Relaxed structures: K2NaInP2

In K2NaInP2, one In atom in 4 was replaced by Mg, Sn or Pb. All runs used one cell of 24 atoms, in which the atoms and the lattice relaxed.

K2NaInP2 (C2/c), relaxed in PBE (GPAW):
{"group": "C2/c", "cell": {"a": 9.44, "b": 15.037, "c": 6.677, "beta": 134.91}, "sites": [["In", "4e", 0, 0.25, 0.75], ["K", "8f", 0.25, 0.427, 0.2588], ["Na", "4e", 0, 0.2501, 0.25], ["P", "8f", 0.2498, 0.1509, 0.2149]]}

Mg substituting for In in K2NaInP2 (C2/c), 1 in 4, spin-polarized, relaxed in PBE (GPAW):
24
Lattice="3.3269 7.5818 3.2969 -3.3269 7.5818 -3.2969 -6.6446 0 6.5846" pbc="T T T"
Na -3.326 7.544 -1.65
K -1.614 2.688 -0.027
P -1.448 6.051 0.015
P -5.224 9.073 -0.025
K -1.71 10.27 0.024
In -6.648 7.581 1.643
Na -3.308 7.583 1.642
Mg 0.001 7.566 1.647
K -5.051 2.689 3.26
K -1.71 4.892 3.274
P -5.22 6.096 3.316
P 1.451 6.051 3.28
P -8.072 9.073 3.311
P -1.449 9.109 3.274
K -4.918 10.271 3.322
K -1.595 12.479 3.264
Na -3.321 7.614 4.94
In 0.005 7.587 4.857
In -6.647 7.587 5.022
K -4.933 4.892 6.605
P -1.422 6.096 6.563
P -5.193 9.109 6.605
K -5.047 12.479 6.615
Na -3.335 7.583 8.237

Sn substituting for In in K2NaInP2 (C2/c), 1 in 4, relaxed in PBE (GPAW):
24
Lattice="3.3387 7.5371 3.3514 -3.3387 7.5371 -3.3514 -6.7244 0 6.7499" pbc="T T T"
Na -3.345 7.521 -1.67
K -1.633 2.675 0.016
P -1.433 6.034 -0.013
P -5.263 9.017 0.016
K -1.717 10.212 -0.004
In -6.707 7.541 1.705
Na -3.368 7.531 1.692
Sn -0.006 7.565 1.682
K -5.108 2.674 3.406
K -1.756 4.861 3.39
P 1.421 6.034 3.376
P -5.272 6.055 3.387
P -8.15 9.017 3.395
P -1.509 9.039 3.396
K -4.967 10.211 3.356
K -1.657 12.393 3.402
In -6.699 7.542 5.058
Na -3.368 7.548 5.057
In -0.037 7.542 5.055
K -4.98 4.861 6.723
P -1.464 6.055 6.726
P -5.227 9.039 6.717
K -5.079 12.393 6.711
Na -3.369 7.531 8.422

Pb substituting for In in K2NaInP2 (C2/c), 1 in 4, relaxed in PBE (GPAW):
24
Lattice="3.3398 7.5562 3.3729 -3.3398 7.5562 -3.3729 -6.7156 0 6.7814" pbc="T T T"
Na -3.344 7.551 -1.682
P -1.465 6.013 -0.087
K -1.64 2.685 0.033
P -5.26 9.041 0.017
K -1.709 10.241 -0.024
In -6.702 7.564 1.709
Na -3.363 7.552 1.7
Pb -0.004 7.591 1.691
K -5.114 2.68 3.407
K -1.744 4.861 3.425
P -5.265 6.072 3.388
P -8.144 9.041 3.401
K -4.951 10.237 3.384
K -1.642 12.44 3.414
P 1.456 6.013 3.468
P -1.548 9.093 3.493
Na -3.362 7.537 5.082
In -6.691 7.559 5.063
In -0.034 7.559 5.1
K -4.981 4.861 6.738
P -5.177 9.093 6.67
K -5.082 12.44 6.749
P -1.459 6.072 6.775
Na -3.361 7.552 8.463
